Relaxed structures: Ca2LaAgS4

In Ca2LaAgS4, every La atom was replaced by Sc, Ce or Pr. Each began in the structure of Ca2LaAgS4, and the atoms and the lattice relaxed within its symmetry.

Ca2LaAgS4 (P2/m), unstable to distortion according to a learned potential, relaxed in PBEsol (VASP):
{"group": "P2/m", "cell": {"a": 6.753, "b": 4.062, "c": 7.015, "beta": 109.76}, "sites": [["Ag", "1a", 0, 0, 0], ["Ca", "1f", 0, 0.5, 0.5], ["Ca", "1g", 0.5, 0, 0.5], ["La", "1e", 0.5, 0.5, 0], ["S", "2m", 0.2494, 0, 0.7437], ["S", "2n", 0.2482, 0.5, 0.2508]]}
